Relaxed structures: Zr6RhAl2

In Zr6RhAl2, one Al atom in 6 was replaced by Si, Ge or Hg. All runs used one cell of 27 atoms, in which the atoms and the lattice relaxed.

Zr6RhAl2 (P-62m), relaxed in r2SCAN:
{"group": "P-62m", "cell": {"a": 8.011, "c": 3.351}, "sites": [["Al", "2d", "1/3", "2/3", 0.5], ["Rh", "1a", 0, 0, 0], ["Zr", "3f", 0, 0.5975, 0], ["Zr", "3g", 0, 0.2602, 0.5]]}

Zr6RhAl2 (P-62m), relaxed in PBEsol:
{"group": "P-62m", "cell": {"a": 7.939, "c": 3.305}, "sites": [["Al", "2d", "1/3", "2/3", 0.5], ["Rh", "1a", 0, 0, 0], ["Zr", "3f", 0, 0.5985, 0], ["Zr", "3g", 0, 0.262, 0.5]]}

Zr6RhAl2 (P-62m), relaxed in r2SCAN+SOC:
{"group": "P-62m", "cell": {"a": 8.009, "c": 3.353}, "sites": [["Al", "2d", "1/3", "2/3", 0.5], ["Rh", "1a", 0, 0, 0], ["Zr", "3f", 0, 0.4026, 0], ["Zr", "3g", 0, 0.7398, 0.5]]}

Zr6RhAl2 (P-62m), relaxed in HSE06:
{"group": "P-62m", "cell": {"a": 7.998, "c": 3.345}, "sites": [["Al", "2d", "1/3", "2/3", 0.5], ["Rh", "1a", 0, 0, 0], ["Zr", "3f", 0, 0.5977, 0], ["Zr", "3g", 0, 0.2594, 0.5]]}

Si substituting for Al in Zr6RhAl2 (P-62m), 1 in 6, relaxed in r2SCAN:
{"group": "P-6", "cell": {"a": 7.964, "c": 10.106}, "sites": [["Al", "1c", "1/3", "2/3", 0], ["Al", "2g", 0, 0, 0.347], ["Al", "2h", "1/3", "2/3", 0.3204], ["Rh", "1f", "2/3", "1/3", 0.5], ["Rh", "2i", "2/3", "1/3", 0.1636], ["Si", "1a", 0, 0, 0], ["Zr", "3j", 0.4033, 0.3318, 0], ["Zr", "3k", 0.0757, 0.3445, 0.5], ["Zr", "6l", 0.0658, 0.3207, 0.1643], ["Zr", "6l", 0.4088, 0.3345, 0.3336]]}

Si substituting for Al in Zr6RhAl2 (P-62m), 1 in 6, relaxed in PBEsol:
{"group": "P-6", "cell": {"a": 7.891, "c": 9.97}, "sites": [["Al", "1c", "1/3", "2/3", 0], ["Al", "2g", 0, 0, 0.3464], ["Al", "2h", "1/3", "2/3", 0.3204], ["Rh", "1f", "2/3", "1/3", 0.5], ["Rh", "2i", "2/3", "1/3", 0.1636], ["Si", "1a", 0, 0, 0], ["Zr", "3j", 0.4014, 0.3318, 0], ["Zr", "3k", 0.0746, 0.3445, 0.5], ["Zr", "6l", 0.0643, 0.3199, 0.1644], ["Zr", "6l", 0.407, 0.3346, 0.3335]]}

Si substituting for Al in Zr6RhAl2 (P-62m), 1 in 6, relaxed in HSE06:
{"group": "P-6", "cell": {"a": 7.958, "c": 10.063}, "sites": [["Al", "1c", "1/3", "2/3", 0], ["Al", "2g", 0, 0, 0.3436], ["Al", "2h", "1/3", "2/3", 0.3223], ["Rh", "1f", "2/3", "1/3", 0.5], ["Rh", "2i", "2/3", "1/3", 0.1638], ["Si", "1a", 0, 0, 0], ["Zr", "3j", 0.4042, 0.3316, 0], ["Zr", "3k", 0.0733, 0.3412, 0.5], ["Zr", "6l", 0.0662, 0.3221, 0.1632], ["Zr", "6l", 0.4096, 0.3348, 0.334]]}

Ge substituting for Al in Zr6RhAl2 (P-62m), 1 in 6, relaxed in r2SCAN:
{"group": "P-6", "cell": {"a": 7.974, "c": 10.11}, "sites": [["Al", "1c", "1/3", "2/3", 0], ["Al", "2g", 0, 0, 0.3462], ["Al", "2h", "1/3", "2/3", 0.3244], ["Ge", "1a", 0, 0, 0], ["Rh", "1f", "2/3", "1/3", 0.5], ["Rh", "2i", "2/3", "1/3", 0.1644], ["Zr", "3j", 0.4053, 0.333, 0], ["Zr", "3k", 0.0741, 0.3425, 0.5], ["Zr", "6l", 0.0674, 0.3244, 0.1662], ["Zr", "6l", 0.4086, 0.3344, 0.3337]]}

Ge substituting for Al in Zr6RhAl2 (P-62m), 1 in 6, relaxed in PBEsol:
{"group": "P-6", "cell": {"a": 7.902, "c": 9.974}, "sites": [["Al", "1c", "1/3", "2/3", 0], ["Al", "2g", 0, 0, 0.3453], ["Al", "2h", "1/3", "2/3", 0.3244], ["Ge", "1a", 0, 0, 0], ["Rh", "1f", "2/3", "1/3", 0.5], ["Rh", "2i", "2/3", "1/3", 0.1645], ["Zr", "3j", 0.4033, 0.3327, 0], ["Zr", "3k", 0.0729, 0.3421, 0.5], ["Zr", "6l", 0.0661, 0.3241, 0.1661], ["Zr", "6l", 0.4068, 0.3345, 0.3337]]}

Ge substituting for Al in Zr6RhAl2 (P-62m), 1 in 6, relaxed in HSE06:
{"group": "P-6", "cell": {"a": 7.968, "c": 10.074}, "sites": [["Al", "1c", "1/3", "2/3", 0], ["Al", "2g", 0, 0, 0.3432], ["Al", "2h", "1/3", "2/3", 0.3259], ["Ge", "1a", 0, 0, 0], ["Rh", "1f", "2/3", "1/3", 0.5], ["Rh", "2i", "2/3", "1/3", 0.1645], ["Zr", "3j", 0.4062, 0.333, 0], ["Zr", "3k", 0.0726, 0.3397, 0.5], ["Zr", "6l", 0.0674, 0.3257, 0.1655], ["Zr", "6l", 0.4095, 0.3348, 0.334]]}

Hg substituting for Al in Zr6RhAl2 (P-62m), 1 in 6, relaxed in r2SCAN:
{"group": "P-6", "cell": {"a": 8.022, "c": 10.087}, "sites": [["Al", "1c", "1/3", "2/3", 0], ["Al", "2g", 0, 0, 0.3357], ["Al", "2h", "1/3", "2/3", 0.3393], ["Hg", "1a", 0, 0, 0], ["Rh", "1f", "2/3", "1/3", 0.5], ["Rh", "2i", "2/3", "1/3", 0.1694], ["Zr", "3j", 0.4121, 0.3374, 0], ["Zr", "3k", 0.0673, 0.332, 0.5], ["Zr", "6l", 0.0718, 0.3392, 0.1709], ["Zr", "6l", 0.4059, 0.3329, 0.3332]]}

Hg substituting for Al in Zr6RhAl2 (P-62m), 1 in 6, relaxed in PBEsol:
{"group": "P-6", "cell": {"a": 7.955, "c": 9.935}, "sites": [["Al", "1c", "1/3", "2/3", 0], ["Al", "2g", 0, 0, 0.3339], ["Al", "2h", "1/3", "2/3", 0.3398], ["Hg", "1a", 0, 0, 0], ["Rh", "1f", "2/3", "1/3", 0.5], ["Rh", "2i", "2/3", "1/3", 0.1692], ["Zr", "3j", 0.4092, 0.3364, 0], ["Zr", "3k", 0.0653, 0.3307, 0.5], ["Zr", "6l", 0.0706, 0.3398, 0.1706], ["Zr", "6l", 0.4041, 0.333, 0.3332]]}

Hg substituting for Al in Zr6RhAl2 (P-62m), 1 in 6, relaxed in r2SCAN+SOC:
{"group": "P-6", "cell": {"a": 8.019, "c": 10.09}, "sites": [["Al", "1c", "1/3", "2/3", 0], ["Al", "2g", 0, 0, 0.3363], ["Al", "2h", "1/3", "2/3", 0.3385], ["Hg", "1a", 0, 0, 0], ["Rh", "1f", "2/3", "1/3", 0.5], ["Rh", "2i", "2/3", "1/3", 0.1692], ["Zr", "3j", 0.4117, 0.3372, 0], ["Zr", "3k", 0.0675, 0.3325, 0.5], ["Zr", "6l", 0.0714, 0.3383, 0.1705], ["Zr", "6l", 0.4061, 0.333, 0.3332]]}

Hg substituting for Al in Zr6RhAl2 (P-62m), 1 in 6, relaxed in HSE06:
{"group": "P-6", "cell": {"a": 8.016, "c": 10.06}, "sites": [["Al", "1c", "1/3", "2/3", 0], ["Al", "2g", 0, 0, 0.3349], ["Al", "2h", "1/3", "2/3", 0.3401], ["Hg", "1a", 0, 0, 0], ["Rh", "1f", "2/3", "1/3", 0.5], ["Rh", "2i", "2/3", "1/3", 0.17], ["Zr", "3j", 0.4139, 0.3383, 0], ["Zr", "3k", 0.0674, 0.3318, 0.5], ["Zr", "6l", 0.0711, 0.3393, 0.1719], ["Zr", "6l", 0.4069, 0.3329, 0.3331]]}
